Magnetic moments of Cd3NiCr8O16 (Cm)

The starting structure is that of Mg3FeCr8O16 (R3m), with Fe replaced by Ni, and Mg replaced by Cd.

VASP relaxed the atoms and the lattice in PBE+U, with PBE PAW potentials (O, Cr_pv, Ni_pv, Cd), a 520 eV cutoff, Gaussian smearing of 0.05 eV, U = 3.7 eV on Cr d, U = 6.2 eV on Ni d and 4×4×4 k-points along the computed cell's own vectors. r2SCAN was run once at that geometry, with no U, from the same starting spins. Its potential for Cr has the 3p shell in the core. The spins are collinear and spin–orbit coupling is left out, so no moment has an orbital part. An atom's moment is the part within a sphere round it, so the atoms' moments needn't add up to the cell's. In a test, such moments on V to Ni lay typically 0.2 to 0.4 μB from measured ordered moments. In a test, a search of spin orders like the one below ended with antiparallel spins for three in four known antiferromagnets, and with parallel ones for seven in eight ferromagnets.

Computing times, on virtual CPUs of a shared Intel Xeon server
Method | k-points | Work | Runs | Total CPU time
PBE+U (VASP) | 4×4×4 | 1 cell of 28 atoms, relaxed | 7 | 7.3 h
r2SCAN (VASP) | 4×4×4 | 1 cell of 28 atoms, fixed geometry | 1 | 2.6 h
A total includes any relaxation, mostly from another method's geometry, and further runs for band edges, spin states, other properties or references, whose cells and meshes can differ.

The PBE+U formation energy is against the pure elements, each relaxed by the same method but with no U on Cr or Ni. It includes the fitted corrections of Wang et al. (2021) that the Materials Project uses: −0.687 eV for each O, −1.999 eV for each Cr and −2.541 eV for each Ni. In a test on known compounds, such values lay typically 0.05 eV per atom from measured enthalpies, and over 0.18 in one case of ten. It doesn't show whether the crystal is stable against other compounds.

The crystal is monoclinic, Cm (No. 8), with a = 10.595 Å, b = 6.188 Å, c = 10.590 Å, β = 108.9°. These and the sites are of the conventional cell, and the computed one has 28 atoms.

Element | Site | Position | Spin moment in PBE+U (μB) | Spin moment in r2SCAN (μB)
O | 2a | 0.8875, 0, 0.6568 | 0.01 | 0.00
O | 2a | 0.3806, 0, 0.1373 | 0.04 | 0.08
O | 2a | 0.1100, 0, 0.8702 | 0.04 | 0.08
O | 2a | 0.5964, 0, 0.3617 | 0.01 | 0.00
O | 4b | 0.3802, 0.2781, 0.8725 | 0.00 | 0.06
O | 4b | 0.3824, 0.2121, 0.3644 | −0.01 | 0.00
O | 2a | 0.6144, 0, 0.8497 | 0.01 | 0.00
O | 2a | 0.1135, 0, 0.3458 | 0.02 | 0.01
O | 2a | 0.4026, 0, 0.6378 | 0.02 | 0.01
O | 2a | 0.9020, 0, 0.1341 | 0.01 | 0.00
O | 4b | 0.1167, 0.2881, 0.6346 | −0.01 | 0.00
O | 4b | 0.1164, 0.2121, 0.1319 | −0.01 | 0.00
Cr | 2a | 0.0006, 0, 0.9998 | 2.94 | 2.87
Cr | 2a | 0.4995, 0, 0.4997 | 2.95 | 2.88
Cr | 2a | 0.7504, 0, 0.7536 | 2.94 | 2.88
Cr | 2a | 0.2496, 0, 0.2462 | 2.94 | 2.88
Cr | 4b | 0.0019, 0.2506, 0.7543 | −2.94 | −2.87
Cr | 4b | 0.4981, 0.2490, 0.2458 | −2.94 | −2.87
Ni | 2a | 0.3139, 0, 0.9351 | 1.82 | 1.61
Cd | 2a | 0.8131, 0, 0.4394 | 0.00 | 0.00
Cd | 2a | 0.1866, 0, 0.5618 | 0.00 | 0.00
Cd | 2a | 0.6881, 0, 0.0642 | 0.00 | 0.00

Property | Method and value
Net spin moment of the 28-atom cell | PBE+U gives 2.00 μB, r2SCAN gives 2.00 μB
Formation energy | PBE+U gives −2.109 eV/atom
Volume | PBE+U gives 11.73 Å³ per atom

In PBE+U the state given has antiparallel spins that don't cancel, and a gap at the computed k-points. Its spins started with sizes of 4 μB on Cr and 3 μB on Ni. The crystal was first relaxed from a start with parallel spins, and two other patterns of signs were then tried at that geometry. The lower lay 128 meV per atom of Cr or Ni below the first state, so it was relaxed in its turn and is the one given. The first had parallel spins, with a net moment of 26.00 μB for this cell. An order that wasn't tried may lie lower. The relaxation kept the symmetry of the atoms and their starting spins. Any distortions of under 0.02 Å were then averaged out. The crystal started in the space group R3m and ended in Cm. That change may belong to this one state at 0 K, and need not be seen in a sample.